Relaxed structures: Sn4Ge2STe5

One point defect at a time was put into Sn4Ge2STe5: Sn vacancy (site 1 of 4); Sn vacancy (site 2 of 4); Ge-on-Te antisite (site 1 of 5). The perfect cell has 36 atoms. Its lattice was held, and the atoms relaxed.

A neutral Sn vacancy (site 1 of 4) in Sn4Ge2STe5 (P3m1), 36-atom cell, relaxed in r2SCAN:
{"group": "P31m", "cell": {"a": 7.474, "c": 22.389}, "sites": [["Ge", "3c", 0, 0.6399, 0.7437], ["Ge", "3c", 0, 0.6676, 0.2568], ["S", "3c", 0, 0.4049, 0.6697], ["Sn", "1a", 0, 0, 0.0866], ["Sn", "2b", "1/3", "2/3", 0.0909], ["Sn", "2b", "1/3", "2/3", 0.6053], ["Sn", "3c", 0, 0.3162, 0.9141], ["Sn", "3c", 0, 0.3351, 0.4242], ["Te", "1a", 0, 0, 0.3218], ["Te", "1a", 0, 0, 0.8295], ["Te", "2b", "1/3", "2/3", 0.3213], ["Te", "2b", "1/3", "2/3", 0.8118], ["Te", "3c", 0, 0.3325, 0.1662], ["Te", "3c", 0, 0.669, 0.4975], ["Te", "3c", 0, 0.6691, 0.9934]]}

A neutral Sn vacancy (site 1 of 4) in Sn4Ge2STe5 (P3m1), 36-atom cell, relaxed in PBEsol:
{"group": "P31m", "cell": {"a": 7.415, "c": 21.311}, "sites": [["Ge", "3c", 0, 0.6433, 0.738], ["Ge", "3c", 0, 0.6697, 0.2559], ["S", "3c", 0, 0.3799, 0.6701], ["Sn", "1a", 0, 0, 0.0858], ["Sn", "2b", "1/3", "2/3", 0.0879], ["Sn", "2b", "1/3", "2/3", 0.601], ["Sn", "3c", 0, 0.3185, 0.908], ["Sn", "3c", 0, 0.3378, 0.4246], ["Te", "1a", 0, 0, 0.3281], ["Te", "1a", 0, 0, 0.8194], ["Te", "2b", "1/3", "2/3", 0.3267], ["Te", "2b", "1/3", "2/3", 0.8133], ["Te", "3c", 0, 0.3332, 0.1717], ["Te", "3c", 0, 0.6654, 0.9946], ["Te", "3c", 0, 0.6702, 0.5045]]}

A neutral Sn vacancy (site 2 of 4) in Sn4Ge2STe5 (P3m1), 36-atom cell, relaxed in r2SCAN:
{"group": "P31m", "cell": {"a": 7.474, "c": 22.389}, "sites": [["Ge", "3c", 0, 0.3233, 0.2564], ["Ge", "3c", 0, 0.3362, 0.7514], ["S", "1a", 0, 0, 0.6601], ["S", "2b", "1/3", "2/3", 0.6611], ["Sn", "1a", 0, 0, 0.4237], ["Sn", "2b", "1/3", "2/3", 0.4265], ["Sn", "2b", "1/3", "2/3", 0.9215], ["Sn", "3c", 0, 0.6612, 0.0862], ["Sn", "3c", 0, 0.6673, 0.6075], ["Te", "1a", 0, 0, 0.1668], ["Te", "2b", "1/3", "2/3", 0.1629], ["Te", "3c", 0, 0.3327, 0.5005], ["Te", "3c", 0, 0.3345, 0.994], ["Te", "3c", 0, 0.6651, 0.8144], ["Te", "3c", 0, 0.6671, 0.3216]]}

A neutral Sn vacancy (site 2 of 4) in Sn4Ge2STe5 (P3m1), 36-atom cell, relaxed in PBEsol:
{"group": "P31m", "cell": {"a": 7.415, "c": 21.311}, "sites": [["Ge", "3c", 0, 0.3247, 0.2534], ["Ge", "3c", 0, 0.3415, 0.7443], ["S", "1a", 0, 0, 0.6659], ["S", "2b", "1/3", "2/3", 0.6678], ["Sn", "1a", 0, 0, 0.4218], ["Sn", "2b", "1/3", "2/3", 0.4247], ["Sn", "2b", "1/3", "2/3", 0.9109], ["Sn", "3c", 0, 0.6599, 0.0828], ["Sn", "3c", 0, 0.6694, 0.6067], ["Te", "1a", 0, 0, 0.1711], ["Te", "2b", "1/3", "2/3", 0.1695], ["Te", "3c", 0, 0.3328, 0.5067], ["Te", "3c", 0, 0.3342, 0.9938], ["Te", "3c", 0, 0.6663, 0.814], ["Te", "3c", 0, 0.6667, 0.327]]}

A neutral Ge-on-Te antisite (site 1 of 5) in Sn4Ge2STe5 (P3m1), 36-atom cell, relaxed in r2SCAN (doubtful: the cells may differ in a second way, such as a distortion that only some of them made, so their differences needn't come from the stated change):
{"group": "P31m", "cell": {"a": 7.474, "c": 22.389}, "sites": [["Ge", "1a", 0, 0, 0.8267], ["Ge", "3c", 0, 0.6652, 0.2447], ["Ge", "3c", 0, 0.7473, 0.7408], ["S", "3c", 0, 0.2804, 0.6809], ["Sn", "1a", 0, 0, 0.0757], ["Sn", "1a", 0, 0, 0.598], ["Sn", "2b", "1/3", "2/3", 0.0748], ["Sn", "2b", "1/3", "2/3", 0.5899], ["Sn", "3c", 0, 0.3217, 0.8914], ["Sn", "3c", 0, 0.3344, 0.4143], ["Te", "1a", 0, 0, 0.3392], ["Te", "2b", "1/3", "2/3", 0.3382], ["Te", "2b", "1/3", "2/3", 0.8227], ["Te", "3c", 0, 0.3345, 0.1808], ["Te", "3c", 0, 0.659, 0.5153], ["Te", "3c", 0, 0.6684, 0.0016]]}

A neutral Ge-on-Te antisite (site 1 of 5) in Sn4Ge2STe5 (P3m1), 36-atom cell, relaxed in PBEsol (doubtful: the cells may differ in a second way, such as a distortion that only some of them made, so their differences needn't come from the stated change):
{"group": "P31m", "cell": {"a": 7.415, "c": 21.311}, "sites": [["Ge", "1a", 0, 0, 0.8248], ["Ge", "3c", 0, 0.6649, 0.248], ["Ge", "3c", 0, 0.7326, 0.743], ["S", "3c", 0, 0.2889, 0.6767], ["Sn", "1a", 0, 0, 0.0768], ["Sn", "1a", 0, 0, 0.5975], ["Sn", "2b", "1/3", "2/3", 0.0765], ["Sn", "2b", "1/3", "2/3", 0.6022], ["Sn", "3c", 0, 0.3239, 0.8932], ["Sn", "3c", 0, 0.332, 0.4191], ["Te", "1a", 0, 0, 0.3347], ["Te", "2b", "1/3", "2/3", 0.3359], ["Te", "2b", "1/3", "2/3", 0.8144], ["Te", "3c", 0, 0.3334, 0.1774], ["Te", "3c", 0, 0.6547, 0.5161], ["Te", "3c", 0, 0.667, 0.9959]]}
